Relaxed structures: GaAl2BN4

In GaAl2BN4, every N atom was replaced by P, As or Sb. Each began in the structure of GaAl2BN4, and the atoms and the lattice relaxed within its symmetry.

GaAl2BN4 (Pmm2), relaxed in PBEsol (VASP):
{"group": "Pmm2", "cell": {"a": 2.952, "b": 2.958, "c": 8.635}, "sites": [["Al", "1b", 0, 0.5, 0.9971], ["Al", "1c", 0.5, 0, 0.7327], ["B", "1c", 0.5, 0, 0.2259], ["Ga", "1b", 0, 0.5, 0.4614], ["N", "1a", 0, 0, 0.3208], ["N", "1a", 0, 0, 0.8653], ["N", "1d", 0.5, 0.5, 0.1299], ["N", "1d", 0.5, 0.5, 0.6021]]}

GaAl2BN4 (Pmm2), relaxed in r2SCAN (GPAW):
{"group": "Pmm2", "cell": {"a": 2.964, "b": 2.971, "c": 8.662}, "sites": [["Al", "1b", 0, 0.5, 0.9965], ["Al", "1c", 0.5, 0, 0.7343], ["B", "1c", 0.5, 0, 0.2244], ["Ga", "1b", 0, 0.5, 0.462], ["N", "1a", 0, 0, 0.3189], ["N", "1a", 0, 0, 0.8659], ["N", "1d", 0.5, 0.5, 0.1276], ["N", "1d", 0.5, 0.5, 0.6054]]}

GaAl2BN4 (Pmm2), relaxed in LDA (CP2K):
{"group": "Pmm2", "cell": {"a": 2.928, "b": 2.936, "c": 8.564}, "sites": [["Al", "1b", 0, 0.5, 0.9963], ["Al", "1c", 0.5, 0, 0.7336], ["B", "1c", 0.5, 0, 0.225], ["Ga", "1b", 0, 0.5, 0.4621], ["N", "1a", 0, 0, 0.3203], ["N", "1a", 0, 0, 0.8655], ["N", "1d", 0.5, 0.5, 0.1285], ["N", "1d", 0.5, 0.5, 0.6038]]}

GaAl2BP4 (Pmm2), relaxed in PBEsol (VASP):
{"group": "Pmm2", "cell": {"a": 3.651, "b": 3.668, "c": 10.721}, "sites": [["Al", "1b", 0, 0.5, 0.996], ["Al", "1c", 0.5, 0, 0.7278], ["B", "1c", 0.5, 0, 0.231], ["Ga", "1b", 0, 0.5, 0.4618], ["P", "1a", 0, 0, 0.3288], ["P", "1a", 0, 0, 0.8626], ["P", "1d", 0.5, 0.5, 0.1329], ["P", "1d", 0.5, 0.5, 0.5943]]}

GaAl2BP4 (Pmm2), relaxed in LDA (CP2K):
{"group": "Pmm2", "cell": {"a": 3.627, "b": 3.645, "c": 10.632}, "sites": [["Al", "1b", 0, 0.5, 0.9956], ["Al", "1c", 0.5, 0, 0.728], ["B", "1c", 0.5, 0, 0.2307], ["Ga", "1b", 0, 0.5, 0.4622], ["P", "1a", 0, 0, 0.329], ["P", "1a", 0, 0, 0.8625], ["P", "1d", 0.5, 0.5, 0.132], ["P", "1d", 0.5, 0.5, 0.5951]]}

GaAl2BAs4 (Pmm2), relaxed in r2SCAN (GPAW):
{"group": "Pmm2", "cell": {"a": 3.83, "b": 3.845, "c": 11.138}, "sites": [["Al", "1b", 0, 0.5, 0.994], ["Al", "1c", 0.5, 0, 0.7286], ["As", "1a", 0, 0, 0.331], ["As", "1a", 0, 0, 0.8619], ["As", "1d", 0.5, 0.5, 0.1287], ["As", "1d", 0.5, 0.5, 0.5967], ["B", "1c", 0.5, 0, 0.2302], ["Ga", "1b", 0, 0.5, 0.4639]]}

GaAl2BAs4 (Pmm2), relaxed in LDA (CP2K):
{"group": "Pmm2", "cell": {"a": 3.788, "b": 3.805, "c": 11.019}, "sites": [["Al", "1b", 0, 0.5, 0.9946], ["Al", "1c", 0.5, 0, 0.7284], ["As", "1a", 0, 0, 0.3304], ["As", "1a", 0, 0, 0.8621], ["As", "1d", 0.5, 0.5, 0.1298], ["As", "1d", 0.5, 0.5, 0.5962], ["B", "1c", 0.5, 0, 0.2303], ["Ga", "1b", 0, 0.5, 0.4633]]}

GaAl2BSb4 (Pmm2), relaxed in LDA (CP2K):
{"group": "Pmm2", "cell": {"a": 4.119, "b": 4.133, "c": 11.886}, "sites": [["Al", "1b", 0, 0.5, 0.9943], ["Al", "1c", 0.5, 0, 0.7278], ["B", "1c", 0.5, 0, 0.2311], ["Ga", "1b", 0, 0.5, 0.4637], ["Sb", "1a", 0, 0, 0.3326], ["Sb", "1a", 0, 0, 0.8616], ["Sb", "1d", 0.5, 0.5, 0.129], ["Sb", "1d", 0.5, 0.5, 0.5951]]}
